Crystal record: Al3InP2AsSb (P1)

Al3InP2AsSb was derived from In4P2AsSb (I-4; itself made from InP by substitution) by replacing 75% of the In by Al in an ordered pattern.

How was it computed?
The geometry is from HSE06 (our DFT code, 420 eV cutoff). Single-point runs followed with G0W0@HSE06 (VASP). Values from r2SCAN (our DFT code) follow a separate relaxation.

Computing times, on virtual CPUs of a shared AMD EPYC server
Method | k-points | One run
HSE06 (our DFT code) | 4×4×4 | 80 s on 2 CPUs
r2SCAN (our DFT code) | 6×6×6 | 2.7 min on 1 CPU
LAK (VASP) | 6×6×6 | not given
G0W0@HSE06 (VASP) | 3×3×3 | not given
evGW0@r2SCAN (VASP) | 3×3×3 | not given
One run is the wall time to compute the 8-atom cell from scratch, at fixed geometry with those k-points, plus any analysis of its bands, orbitals and charges, which differs between methods. Semilocal runs correct the energies, forces and stresses of HSE06 (our DFT code) for a coarse k-mesh, and a single run's time leaves them out.

The G0W0@HSE06 gap is rough, as its basis and k-mesh aren't fully converged. Spin-orbit coupling is left out of the properties listed below, though the crystal holds Sb. The formation energy's elemental references include orthorhombic P.

Where are the atoms?
The crystal is triclinic (P1). Its primitive cell in extended XYZ format, in Å:
8
Lattice="-2.892 2.9269 5.7727 2.9143 -2.8834 5.762 2.8846 2.8761 -5.7508" pbc="T T T"
P 0.076 2.989 2.959
P 0.058 5.727 -0.037
As 2.819 2.964 -0.043
Al 1.398 1.609 4.384
Al 1.523 1.307 -1.383
Al 1.311 4.288 1.398
In 1.596 -1.36 7.166
Sb 2.829 -0.066 2.947

What does the calculation predict?
Property | Method and value
Band gap (eV) | HSE06 gives 1.79, G0W0@HSE06 gives 2.00, r2SCAN gives 1.49
Formation energy (eV/atom) | HSE06 gives −0.492, r2SCAN gives −0.502
Volume per atom (Å³) | HSE06 gives 24.26, r2SCAN gives 24.30
Harmonic-mean hole mass (m_e) | r2SCAN gives 0.26

In HSE06 the gap is direct. The self-consistent evGW0@r2SCAN in the program VASP gives a band gap of 1.94 eV. PBEsol in our DFT code disagrees on the formation energy, giving −0.337 eV/atom.

What is known of its stability?
At 0 K, HSE06 finds no imaginary vibration at the zone centre. Its HSE06 energy of mixing from In4P2AsSb and Al4P2AsSb in the I-4 structure is +4 meV/atom.